Relaxed structures from a DFT study of Cu on Zr's site in ZrO2 (Pca21)

They can include metastable forms and reference structures, such as a clean host or a free molecule. Learned potentials proposed many of the starting structures, and made any amorphous part.

A periodic cell (CuO64Zr31, charge -3), relaxed in HSE06:
96
Lattice="10.5722 0 0 5.2861 -10.1442 0 5.2861 0 -10.1948" pbc="T T T"
Zr 16.03 -3.899 -10.177
Zr 13.393 -1.163 -10.189
Cu 10.737 -8.698 -10.024
O 14.626 -9.976 -8.938
O 19.841 -9.995 -8.905
O 11.996 -5.264 -8.913
O 17.28 -5.263 -8.905
O 9.357 -4.891 -8.925
O 14.65 -4.907 -8.909
O 11.952 -0.205 -8.945
O 6.752 -0.271 -8.835
O 16.571 -7.965 -8.376
O 13.932 -7.298 -8.407
O 5.988 -2.889 -8.363
O 11.294 -2.884 -8.377
O 8.664 -2.235 -8.373
O 13.94 -2.246 -8.383
O 8.629 -7.246 -8.344
O 11.303 -7.947 -8.046
Zr 13.006 -8.977 -7.653
Zr 18.364 -8.991 -7.703
Zr 15.692 -6.273 -7.656
Zr 7.751 -3.89 -7.652
Zr 10.388 -1.192 -7.677
Zr 5.122 -1.127 -7.704
Zr 10.394 -6.265 -7.614
Zr 13.053 -3.9 -7.644
O 14.435 -9.985 -6.392
O 9.155 -9.949 -6.363
O 6.473 -5.251 -6.363
O 9.117 -4.893 -6.355
O 14.418 -4.902 -6.369
O 11.804 -0.192 -6.415
O 11.776 -5.247 -6.347
O 6.492 -0.198 -6.329
O 7.236 -7.948 -5.858
O 15.153 -7.276 -5.856
O 9.875 -7.235 -5.755
O 7.223 -2.875 -5.831
O 12.513 -2.875 -5.82
O 4.578 -2.201 -5.839
O 9.874 -2.206 -5.846
O 12.566 -7.992 -5.71
Zr 16.047 -8.972 -5.138
Zr 10.756 -8.945 -5.094
Zr 8.089 -6.279 -5.075
Zr 13.398 -6.267 -5.076
Zr 5.45 -3.88 -5.091
Zr 10.742 -3.873 -5.072
Zr 8.109 -1.186 -5.093
Zr 13.402 -1.179 -5.105
O 14.683 -9.965 -3.857
O 12.013 -0.148 -3.883
O 9.39 -9.986 -3.829
O 6.768 -5.206 -3.823
O 12.027 -5.243 -3.808
O 9.392 -4.9 -3.812
O 14.676 -4.913 -3.816
O 6.748 -0.181 -3.803
O 6.008 -7.913 -3.365
O 11.274 -7.956 -3.251
O 8.656 -7.281 -3.291
O 13.923 -7.273 -3.288
O 5.996 -2.851 -3.289
O 11.284 -2.863 -3.27
O 3.354 -2.203 -3.289
O 8.658 -2.231 -3.331
Zr 7.709 -8.957 -2.512
Zr 13.067 -8.967 -2.531
Zr 5.114 -6.304 -2.489
Zr 10.405 -6.269 -2.545
Zr 7.772 -3.87 -2.542
Zr 13.045 -3.872 -2.53
Zr 5.122 -1.17 -2.541
Zr 10.424 -1.137 -2.491
O 14.293 -10.128 -1.389
O 1.347 -0.327 -1.364
O 9.159 -9.917 -1.275
O 11.784 -5.265 -1.272
O 6.473 -5.202 -1.274
O 9.122 -4.9 -1.274
O 3.847 -4.818 -1.272
O 6.445 -0.163 -1.274
O 7.26 -7.856 -0.853
O 4.499 -7.185 -0.796
O 12.501 -7.971 -0.713
O 9.892 -7.238 -0.718
O 1.939 -2.919 -0.689
O 7.197 -2.851 -0.745
O 4.558 -2.171 -0.732
O 9.863 -2.238 -0.728
Zr 10.715 -8.958 -0.013
Zr 8.067 -6.28 -0.012
Zr 13.424 -6.279 -0.01
Zr 5.429 -3.87 -0.006
Zr 2.752 -1.137 -0.02

A periodic cell (CuO64Zr31, charge +5), relaxed in DD-RSH-CAM:
96
Lattice="10.5722 0 0 5.2861 -10.1442 0 5.2861 0 -10.1948" pbc="T T T"
Cu 10.597 -10.034 -10.18
Zr 10.742 -3.917 -10.169
Zr 8.154 -1.229 -10.16
Zr 16.016 -8.919 -10.147
Zr 18.591 -6.245 -10.061
Zr 13.501 -6.085 -10.094
Zr 16.123 -3.993 -10.123
Zr 13.22 -1.209 -10.058
O 19.959 -10.086 -8.884
O 14.712 -9.997 -8.886
O 17.322 -5.217 -8.854
O 9.33 -4.83 -8.863
O 6.664 -0.061 -8.949
O 11.964 -5.3 -8.833
O 14.684 -4.937 -8.845
O 12.024 -0.099 -8.85
O 16.646 -7.827 -8.453
O 11.31 -2.827 -8.454
O 8.863 -7.326 -8.437
O 13.87 -7.35 -8.443
O 6.017 -2.818 -8.418
O 13.916 -2.247 -8.356
O 8.641 -2.147 -8.343
Zr 13.19 -9.036 -7.57
Zr 18.354 -8.891 -7.591
Zr 7.733 -3.795 -7.591
Zr 10.448 -1.212 -7.572
Zr 15.673 -6.284 -7.521
Zr 10.292 -6.057 -7.477
Zr 13.013 -3.864 -7.547
Zr 5.104 -1.242 -7.537
O 9.118 -9.965 -6.353
O 6.497 -0.139 -6.366
O 14.415 -9.99 -6.322
O 6.415 -5.191 -6.336
O 11.694 -5.156 -6.262
O 9.07 -4.894 -6.326
O 14.324 -4.95 -6.313
O 11.762 -0.111 -6.331
O 12.355 -7.825 -6.088
O 17.711 -7.855 -5.907
O 9.776 -7.288 -5.863
O 15.038 -7.338 -5.855
O 12.431 -2.791 -5.863
O 7.152 -2.81 -5.845
O 4.51 -2.223 -5.83
O 9.821 -2.206 -5.807
Zr 10.735 -8.938 -5.099
Zr 16.022 -8.931 -5.061
Zr 5.425 -3.853 -5.061
Zr 13.368 -1.187 -5.079
Zr 8.073 -6.282 -5.031
Zr 13.305 -6.276 -5.044
Zr 10.726 -3.82 -4.972
Zr 8.062 -1.196 -5.045
O 9.361 -9.954 -3.801
O 14.651 -9.953 -3.79
O 6.724 -5.213 -3.807
O 9.372 -4.931 -3.772
O 14.663 -4.879 -3.801
O 12.011 -0.164 -3.803
O 6.722 -0.137 -3.798
O 12.046 -5.207 -3.742
O 11.398 -7.864 -3.382
O 6.104 -7.895 -3.331
O 8.692 -7.323 -3.292
O 14.026 -7.305 -3.276
O 6.052 -2.832 -3.293
O 11.356 -2.846 -3.254
O 3.385 -2.216 -3.291
O 8.71 -2.232 -3.286
Zr 5.206 -6.183 -2.679
Zr 10.428 -1.165 -2.656
Zr 7.822 -9.011 -2.607
Zr 13.05 -8.935 -2.523
Zr 10.437 -6.256 -2.534
Zr 7.771 -3.869 -2.53
Zr 13.106 -3.888 -2.482
Zr 5.122 -1.19 -2.529
O 1.214 -0.268 -1.274
O 14.468 -10.121 -1.182
O 9.09 -9.97 -1.238
O 6.545 -5.257 -1.249
O 11.807 -5.302 -1.206
O 3.894 -5.11 -1.221
O 9.227 -4.782 -1.212
O 6.457 -0.138 -1.224
O 12.581 -7.92 -0.751
O 4.913 -7.388 -0.757
O 9.762 -7.284 -0.776
O 4.538 -2.278 -0.773
O 7.069 -7.812 -0.654
O 1.926 -2.905 -0.691
O 7.232 -2.87 -0.745
O 9.825 -2.289 -0.75
O 5.89 -7.78 -0.034

A periodic cell (CuO64Zr31, charge -3), relaxed in DD-RSH-CAM:
96
Lattice="10.5722 0 0 5.2861 -10.1442 0 5.2861 0 -10.1948" pbc="T T T"
Zr 18.707 -6.283 -10.192
Zr 10.706 -3.862 -10.19
Zr 16.028 -3.894 -10.158
Zr 13.381 -1.179 -10.171
Cu 10.731 -8.729 -10.028
O 14.641 -9.992 -8.928
O 19.831 -10.033 -8.873
O 12.022 -5.244 -8.908
O 17.307 -5.243 -8.897
O 9.38 -4.911 -8.922
O 14.675 -4.927 -8.902
O 11.963 -0.192 -8.939
O 6.774 -0.27 -8.811
O 16.585 -7.946 -8.397
O 8.64 -7.268 -8.365
O 13.949 -7.318 -8.432
O 5.999 -2.873 -8.381
O 11.303 -2.865 -8.395
O 8.675 -2.255 -8.397
O 13.954 -2.273 -8.407
O 11.328 -7.921 -8.068
Zr 18.36 -8.99 -7.691
Zr 10.385 -1.197 -7.665
Zr 5.127 -1.134 -7.684
Zr 13.007 -8.967 -7.636
Zr 10.395 -6.268 -7.603
Zr 15.7 -6.279 -7.644
Zr 7.756 -3.882 -7.635
Zr 13.052 -3.894 -7.631
O 14.414 -10.003 -6.379
O 6.445 -5.23 -6.357
O 9.088 -4.917 -6.351
O 14.392 -4.921 -6.364
O 11.778 -0.174 -6.409
O 9.134 -9.962 -6.349
O 11.75 -5.224 -6.338
O 6.469 -0.176 -6.317
O 7.223 -7.927 -5.881
O 15.142 -7.297 -5.879
O 4.565 -2.22 -5.859
O 9.861 -2.227 -5.866
O 9.864 -7.26 -5.777
O 7.214 -2.854 -5.849
O 12.501 -2.854 -5.841
O 12.551 -7.972 -5.727
Zr 16.048 -8.97 -5.123
Zr 10.755 -8.941 -5.075
Zr 8.09 -6.285 -5.065
Zr 13.398 -6.271 -5.061
Zr 5.452 -3.873 -5.082
Zr 10.739 -3.864 -5.058
Zr 8.107 -1.189 -5.078
Zr 13.403 -1.183 -5.091
O 12.052 -0.118 -3.885
O 9.423 -10.01 -3.818
O 14.718 -9.991 -3.848
O 6.799 -5.184 -3.823
O 12.057 -5.221 -3.8
O 9.424 -4.92 -3.806
O 14.706 -4.932 -3.813
O 6.778 -0.158 -3.792
O 6.026 -7.892 -3.382
O 11.291 -7.931 -3.268
O 8.676 -7.299 -3.313
O 13.94 -7.299 -3.316
O 6.009 -2.829 -3.311
O 11.302 -2.841 -3.292
O 8.67 -2.253 -3.35
O 3.368 -2.221 -3.308
Zr 13.067 -8.955 -2.512
Zr 7.72 -8.948 -2.5
Zr 5.117 -6.309 -2.481
Zr 10.412 -6.27 -2.53
Zr 7.772 -3.864 -2.531
Zr 13.049 -3.862 -2.513
Zr 5.131 -1.177 -2.525
Zr 10.425 -1.151 -2.477
O 1.339 -0.319 -1.364
O 8.977 -0.017 -1.391
O 9.136 -9.925 -1.26
O 6.446 -5.181 -1.27
O 11.762 -5.247 -1.261
O 9.1 -4.912 -1.27
O 3.823 -4.825 -1.259
O 6.419 -0.139 -1.266
O 7.246 -7.814 -0.881
O 4.455 -7.2 -0.839
O 7.175 -2.832 -0.772
O 4.541 -2.185 -0.753
O 12.477 -7.953 -0.732
O 9.876 -7.255 -0.74
O 1.92 -2.897 -0.707
O 9.849 -2.258 -0.747
Zr 10.703 -8.953 0.001
Zr 8.073 -6.276 0
Zr 2.748 -1.139 -0.006
